Relaxed structures: Ga2Te5

In Ga2Te5, one Te atom in 20 (4-fold site) was replaced by Mn, Cu or Sn. All runs used one cell of 28 atoms, in which the atoms and the lattice relaxed.

Mn substituting for Te (4-fold site) in Ga2Te5 (I4/m), 1 in 20, spin-polarized, relaxed in HSE06:
{"group": "I4/m", "cell": {"a": 11.501, "c": 13.805}, "sites": [["Ga", "16i", 0.2481, 0.2489, 0.1238], ["Mn", "2a", 0, 0, 0], ["Te", "2b", 0, 0, 0.5], ["Te", "4d", 0, 0.5, 0.25], ["Te", "8h", 0.0733, 0.759, 0], ["Te", "8h", 0.0756, 0.7487, 0.5], ["Te", "16i", 0.0763, 0.2502, 0.2519]]}

Mn substituting for Te (4-fold site) in Ga2Te5 (I4/m), 1 in 20, spin-polarized, relaxed in PBEsol:
{"group": "I4/m", "cell": {"a": 11.133, "c": 13.591}, "sites": [["Ga", "16i", 0.2472, 0.249, 0.1237], ["Mn", "2a", 0, 0, 0], ["Te", "2b", 0, 0, 0.5], ["Te", "4d", 0, 0.5, 0.25], ["Te", "8h", 0.0649, 0.7545, 0], ["Te", "8h", 0.0677, 0.7371, 0.5], ["Te", "16i", 0.0687, 0.2397, 0.2529]]}

Mn substituting for Te (4-fold site) in Ga2Te5 (I4/m), 1 in 20, spin-polarized, relaxed in r2SCAN:
{"group": "I4/m", "cell": {"a": 11.522, "c": 13.803}, "sites": [["Ga", "16i", 0.2477, 0.2488, 0.1238], ["Mn", "2a", 0, 0, 0], ["Te", "2b", 0, 0, 0.5], ["Te", "4d", 0, 0.5, 0.25], ["Te", "8h", 0.0732, 0.7599, 0], ["Te", "8h", 0.0757, 0.7466, 0.5], ["Te", "16i", 0.0763, 0.2486, 0.2523]]}

Mn substituting for Te (4-fold site) in Ga2Te5 (I4/m), 1 in 20, spin-polarized, relaxed in r2SCAN+rVV10:
{"group": "I4/m", "cell": {"a": 11.306, "c": 13.707}, "sites": [["Ga", "16i", 0.2477, 0.2491, 0.1238], ["Mn", "2a", 0, 0, 0], ["Te", "2b", 0, 0, 0.5], ["Te", "4d", 0, 0.5, 0.25], ["Te", "8h", 0.0699, 0.7548, 0], ["Te", "8h", 0.0719, 0.7408, 0.5], ["Te", "16i", 0.0729, 0.2431, 0.2523]]}

Cu substituting for Te (4-fold site) in Ga2Te5 (I4/m), 1 in 20, spin-polarized, relaxed in HSE06:
{"group": "I4/m", "cell": {"a": 11.415, "c": 13.818}, "sites": [["Cu", "2a", 0, 0, 0], ["Ga", "16i", 0.2442, 0.2465, 0.1238], ["Te", "2b", 0, 0, 0.5], ["Te", "4d", 0, 0.5, 0.25], ["Te", "8h", 0.0689, 0.7718, 0], ["Te", "8h", 0.0765, 0.7463, 0.5], ["Te", "16i", 0.0757, 0.249, 0.2551]]}

Cu substituting for Te (4-fold site) in Ga2Te5 (I4/m), 1 in 20, spin-polarized, relaxed in PBEsol (doubtful):
{"group": "I4/m", "cell": {"a": 11.042, "c": 13.634}, "sites": [["Cu", "2a", 0, 0, 0], ["Ga", "16i", 0.2444, 0.2484, 0.1234], ["Te", "2b", 0, 0, 0.5], ["Te", "4d", 0, 0.5, 0.25], ["Te", "8h", 0.0623, 0.7665, 0], ["Te", "8h", 0.0662, 0.7339, 0.5], ["Te", "16i", 0.0683, 0.2381, 0.2551]]}

Cu substituting for Te (4-fold site) in Ga2Te5 (I4/m), 1 in 20, spin-polarized, relaxed in r2SCAN:
{"group": "I4/m", "cell": {"a": 11.44, "c": 13.822}, "sites": [["Cu", "2a", 0, 0, 0], ["Ga", "16i", 0.2439, 0.2467, 0.1238], ["Te", "2b", 0, 0, 0.5], ["Te", "4d", 0, 0.5, 0.25], ["Te", "8h", 0.0691, 0.7724, 0], ["Te", "8h", 0.0764, 0.7443, 0.5], ["Te", "16i", 0.0759, 0.2476, 0.2553]]}

Cu substituting for Te (4-fold site) in Ga2Te5 (I4/m), 1 in 20, spin-polarized, relaxed in r2SCAN+rVV10:
{"group": "I4/m", "cell": {"a": 11.224, "c": 13.732}, "sites": [["Cu", "2a", 0, 0, 0], ["Ga", "16i", 0.2444, 0.2476, 0.1237], ["Te", "2b", 0, 0, 0.5], ["Te", "4d", 0, 0.5, 0.25], ["Te", "8h", 0.0663, 0.7677, 0], ["Te", "8h", 0.0719, 0.7382, 0.5], ["Te", "16i", 0.0725, 0.242, 0.255]]}

Sn substituting for Te (4-fold site) in Ga2Te5 (I4/m), 1 in 20, relaxed in HSE06:
{"group": "I4", "cell": {"a": 11.51, "c": 13.782}, "sites": [["Ga", "8c", 0.2462, 0.2493, 0.8736], ["Ga", "8c", 0.2471, 0.25, 0.6207], ["Sn", "2a", 0, 0, 0.0752], ["Te", "2a", 0, 0, 0.4956], ["Te", "4b", 0, 0.5, 0.2461], ["Te", "8c", 0.0739, 0.2494, 0.7464], ["Te", "8c", 0.0747, 0.7488, 0.4969], ["Te", "8c", 0.0747, 0.754, 0.9981], ["Te", "8c", 0.0781, 0.2503, 0.2478]]}

Sn substituting for Te (4-fold site) in Ga2Te5 (I4/m), 1 in 20, relaxed in PBEsol:
{"group": "I4", "cell": {"a": 11.17, "c": 13.566}, "sites": [["Ga", "8c", 0.2453, 0.249, 0.8737], ["Ga", "8c", 0.2476, 0.2501, 0.6205], ["Sn", "2a", 0, 0, 0.0773], ["Te", "2a", 0, 0, 0.4956], ["Te", "4b", 0, 0.5, 0.2457], ["Te", "8c", 0.0666, 0.2395, 0.7457], ["Te", "8c", 0.0669, 0.7456, 0.9979], ["Te", "8c", 0.0675, 0.7384, 0.4968], ["Te", "8c", 0.0709, 0.2405, 0.2484]]}

Sn substituting for Te (4-fold site) in Ga2Te5 (I4/m), 1 in 20, relaxed in r2SCAN:
{"group": "I4", "cell": {"a": 11.555, "c": 13.786}, "sites": [["Ga", "8c", 0.2462, 0.2494, 0.8736], ["Ga", "8c", 0.2478, 0.2501, 0.6209], ["Sn", "2a", 0, 0, 0.0726], ["Te", "2a", 0, 0, 0.4958], ["Te", "4b", 0, 0.5, 0.2464], ["Te", "8c", 0.0744, 0.2482, 0.7463], ["Te", "8c", 0.075, 0.7533, 0.9979], ["Te", "8c", 0.0752, 0.7474, 0.497], ["Te", "8c", 0.0783, 0.2493, 0.2482]]}

Sn substituting for Te (4-fold site) in Ga2Te5 (I4/m), 1 in 20, relaxed in r2SCAN+rVV10:
{"group": "I4", "cell": {"a": 11.338, "c": 13.694}, "sites": [["Ga", "8c", 0.2459, 0.2493, 0.8737], ["Ga", "8c", 0.2478, 0.2501, 0.6208], ["Sn", "2a", 0, 0, 0.073], ["Te", "2a", 0, 0, 0.4958], ["Te", "4b", 0, 0.5, 0.2461], ["Te", "8c", 0.0709, 0.2427, 0.7462], ["Te", "8c", 0.0714, 0.7482, 0.9977], ["Te", "8c", 0.0717, 0.7417, 0.497], ["Te", "8c", 0.0748, 0.244, 0.2484]]}
